Relaxed structures: WMo2

Films of WMo2 with (001) faces were cut to different thicknesses. Each has the bulk's composition, and bare surfaces. Indices refer to the conventional cell of the ordered crystal (Fmmm). On the cubic axes of the simpler crystal in which Mo and W aren't told apart, (001) is of the type {110}. The in-plane lattice was held at the bulk's, and all atoms relaxed.

WMo2 (Fmmm), relaxed in PW91 (SIESTA):
{"group": "Fmmm", "cell": {"a": 3.175, "b": 4.492, "c": 13.459}, "sites": [["Mo", "8i", 0, 0, 0.3331], ["W", "4a", 0, 0, 0]]}

The (001) surface of WMo2 (Fmmm), 6.7 Å film, relaxed in PW91 (SIESTA):
3
Lattice="2.7504 -0.0005 0 -0.9179 2.5927 0 0 0 17.447" pbc="T T F"
Mo 0 0 6.555
W 0.916 1.296 8.723
Mo 0 0 10.892

The (001) surface of WMo2 (Fmmm), 13.3 Å film, relaxed in PW91 (SIESTA):
6
Lattice="2.7504 -0.0005 0 -0.9179 2.5927 0 0 0 24.1047" pbc="T T F"
Mo 0 0 6.526
W 0.916 1.296 8.676
Mo 0 0 10.932
Mo 0.916 1.296 13.173
W 0 0 15.429
Mo 0.916 1.296 17.579

The (001) surface of WMo2 (Fmmm), 20.0 Å film, relaxed in PW91 (SIESTA):
9
Lattice="2.7504 -0.0005 0 -0.9179 2.5927 0 0 0 30.7623" pbc="T T F"
Mo 0 0 6.489
W 0.916 1.296 8.641
Mo 0 0 10.897
Mo 0.916 1.296 13.136
W 0 0 15.381
Mo 0.916 1.296 17.627
Mo 0 0 19.866
W 0.916 1.296 22.121
Mo 0 0 24.274
